Relaxed structures: Mg6Rh2Pt

Biaxial strain was applied to Mg6Rh2Pt in the (0001) plane. Positive strain is tensile. Indices refer to the conventional cell of the ordered crystal (P-3m1). The atoms and the rest of the lattice relaxed, so that the only stress is the imposed one.

Mg6Rh2Pt (P-3m1), relaxed in PBEsol (VASP):
{"group": "P-3m1", "cell": {"a": 4.502, "c": 8.477}, "sites": [["Mg", "2c", 0, 0, 0.3006], ["Mg", "2d", "1/3", "2/3", 0.0923], ["Mg", "2d", "1/3", "2/3", 0.4364], ["Pt", "1a", 0, 0, 0], ["Rh", "2d", "1/3", "2/3", 0.7615]]}

Mg6Rh2Pt (P-3m1), relaxed in MS0 (VASP):
{"group": "P-3m1", "cell": {"a": 4.507, "c": 8.486}, "sites": [["Mg", "2c", 0, 0, 0.2996], ["Mg", "2d", "1/3", "2/3", 0.0915], ["Mg", "2d", "1/3", "2/3", 0.4364], ["Pt", "1a", 0, 0, 0], ["Rh", "2d", "1/3", "2/3", 0.7633]]}

Mg6Rh2Pt (P-3m1), -2% biaxial strain in the (0001) plane, relaxed in r2SCAN (VASP):
{"group": "P-3m1", "cell": {"a": 4.416, "c": 8.605}, "sites": [["Mg", "2c", 0, 0, 0.299], ["Mg", "2d", "1/3", "2/3", 0.0942], ["Mg", "2d", "1/3", "2/3", 0.4355], ["Pt", "1a", 0, 0, 0], ["Rh", "2d", "1/3", "2/3", 0.7612]]}

Mg6Rh2Pt (P-3m1), -2% biaxial strain in the (0001) plane, relaxed in PBEsol (VASP):
{"group": "P-3m1", "cell": {"a": 4.411, "c": 8.585}, "sites": [["Mg", "2c", 0, 0, 0.2992], ["Mg", "2d", "1/3", "2/3", 0.0941], ["Mg", "2d", "1/3", "2/3", 0.4353], ["Pt", "1a", 0, 0, 0], ["Rh", "2d", "1/3", "2/3", 0.7619]]}

Mg6Rh2Pt (P-3m1), -1% biaxial strain in the (0001) plane, relaxed in r2SCAN (VASP):
{"group": "P-3m1", "cell": {"a": 4.461, "c": 8.548}, "sites": [["Mg", "2c", 0, 0, 0.2997], ["Mg", "2d", "1/3", "2/3", 0.0933], ["Mg", "2d", "1/3", "2/3", 0.4361], ["Pt", "1a", 0, 0, 0], ["Rh", "2d", "1/3", "2/3", 0.761]]}

Mg6Rh2Pt (P-3m1), -1% biaxial strain in the (0001) plane, relaxed in PBEsol (VASP):
{"group": "P-3m1", "cell": {"a": 4.457, "c": 8.529}, "sites": [["Mg", "2c", 0, 0, 0.2999], ["Mg", "2d", "1/3", "2/3", 0.0932], ["Mg", "2d", "1/3", "2/3", 0.4359], ["Pt", "1a", 0, 0, 0], ["Rh", "2d", "1/3", "2/3", 0.7617]]}

Mg6Rh2Pt (P-3m1), +1% biaxial strain in the (0001) plane, relaxed in r2SCAN (VASP):
{"group": "P-3m1", "cell": {"a": 4.551, "c": 8.445}, "sites": [["Mg", "2c", 0, 0, 0.301], ["Mg", "2d", "1/3", "2/3", 0.0915], ["Mg", "2d", "1/3", "2/3", 0.4371], ["Pt", "1a", 0, 0, 0], ["Rh", "2d", "1/3", "2/3", 0.7607]]}

Mg6Rh2Pt (P-3m1), +1% biaxial strain in the (0001) plane, relaxed in PBEsol (VASP):
{"group": "P-3m1", "cell": {"a": 4.547, "c": 8.431}, "sites": [["Mg", "2c", 0, 0, 0.3012], ["Mg", "2d", "1/3", "2/3", 0.0914], ["Mg", "2d", "1/3", "2/3", 0.4369], ["Pt", "1a", 0, 0, 0], ["Rh", "2d", "1/3", "2/3", 0.7612]]}

Mg6Rh2Pt (P-3m1), +2% biaxial strain in the (0001) plane, relaxed in r2SCAN (VASP):
{"group": "P-3m1", "cell": {"a": 4.596, "c": 8.404}, "sites": [["Mg", "2c", 0, 0, 0.3015], ["Mg", "2d", "1/3", "2/3", 0.0906], ["Mg", "2d", "1/3", "2/3", 0.4376], ["Pt", "1a", 0, 0, 0], ["Rh", "2d", "1/3", "2/3", 0.7605]]}

Mg6Rh2Pt (P-3m1), +2% biaxial strain in the (0001) plane, relaxed in PBEsol (VASP):
{"group": "P-3m1", "cell": {"a": 4.592, "c": 8.393}, "sites": [["Mg", "2c", 0, 0, 0.3017], ["Mg", "2d", "1/3", "2/3", 0.0905], ["Mg", "2d", "1/3", "2/3", 0.4373], ["Pt", "1a", 0, 0, 0], ["Rh", "2d", "1/3", "2/3", 0.7609]]}

Mg6Rh2Pt (P-3m1), +2% biaxial strain in the (0001) plane, relaxed in MS0 (VASP):
{"group": "P-3m1", "cell": {"a": 4.597, "c": 8.403}, "sites": [["Mg", "2c", 0, 0, 0.3006], ["Mg", "2d", "1/3", "2/3", 0.0898], ["Mg", "2d", "1/3", "2/3", 0.4373], ["Pt", "1a", 0, 0, 0], ["Rh", "2d", "1/3", "2/3", 0.7626]]}

Mg6Rh2Pt (P-3m1), +2% biaxial strain in the (0001) plane, other dimensions held, relaxed in r2SCAN (VASP):
{"group": "P-3m1", "cell": {"a": 4.596, "c": 8.493}, "sites": [["Mg", "2c", 0, 0, 0.2997], ["Mg", "2d", "1/3", "2/3", 0.0903], ["Mg", "2d", "1/3", "2/3", 0.437], ["Pt", "1a", 0, 0, 0], ["Rh", "2d", "1/3", "2/3", 0.7595]]}

Mg6Rh2Pt (P-3m1), +2% biaxial strain in the (0001) plane, other dimensions held, relaxed in PBEsol (VASP):
{"group": "P-3m1", "cell": {"a": 4.592, "c": 8.477}, "sites": [["Mg", "2c", 0, 0, 0.2999], ["Mg", "2d", "1/3", "2/3", 0.0902], ["Mg", "2d", "1/3", "2/3", 0.4369], ["Pt", "1a", 0, 0, 0], ["Rh", "2d", "1/3", "2/3", 0.7604]]}
